Relaxed structures: TaNbC2

One point defect at a time was put into TaNbC2: Nb vacancy; Ta-on-Nb antisite. The perfect cell has 32 atoms. Its lattice was held, and the atoms relaxed.

A neutral Ta-on-Nb antisite in TaNbC2 (P-6m2), 32-atom cell, relaxed in PBEsol (VASP):
{"group": "P-6m2", "cell": {"a": 7.378, "c": 8.766}, "sites": [["C", "1c", "1/3", "2/3", 0], ["C", "1d", "1/3", "2/3", 0.5], ["C", "2g", 0, 0, 0.2492], ["C", "3j", 0.3314, 0.1657, 0], ["C", "3k", 0.3333, 0.1666, 0.5], ["C", "6n", 0.5001, 0.0002, 0.25], ["Nb", "1b", 0, 0, 0.5], ["Nb", "3j", 0.5002, 0.0005, 0], ["Nb", "3k", 0.0002, 0.5001, 0.5], ["Ta", "1a", 0, 0, 0], ["Ta", "2h", "1/3", "2/3", 0.2498], ["Ta", "6n", 0.3334, 0.1667, 0.2502]]}
